Relaxed structures: BaSrCl4

The amount of Cs in BaSrCl4 was varied, by putting it in place of one Ba atom in cells of 48 and 24 atoms. In each cell the atoms and the lattice relaxed.

Cs substituting for Ba in BaSrCl4 (P4/mmm), 12.5% Cs, relaxed in PBEsol (Quantum ESPRESSO):
{"group": "I4/mmm", "cell": {"a": 14.142, "c": 14.367}, "sites": [["Ba", "2b", 0, 0, 0.5], ["Ba", "4c", 0, 0.5, 0], ["Ba", "8h", 0.2488, 0.2488, 0], ["Cl", "16m", 0.1252, 0.1252, 0.3727], ["Cl", "16m", 0.1311, 0.1311, 0.1401], ["Cl", "32o", 0.1241, 0.3754, 0.3697], ["Cs", "2a", 0, 0, 0], ["Sr", "16n", 0, 0.2499, 0.2518]]}

Cs substituting for Ba in BaSrCl4 (P4/mmm), 25% Cs, relaxed in PBEsol (Quantum ESPRESSO):
{"group": "I4/mmm", "cell": {"a": 9.981, "c": 14.599}, "sites": [["Ba", "2a", 0, 0, 0], ["Ba", "4c", 0, 0.5, 0], ["Cl", "16n", 0, 0.2473, 0.1281], ["Cl", "16n", 0, 0.2632, 0.3607], ["Cs", "2b", 0, 0, 0.5], ["Sr", "8f", 0.25, 0.25, 0.25]]}
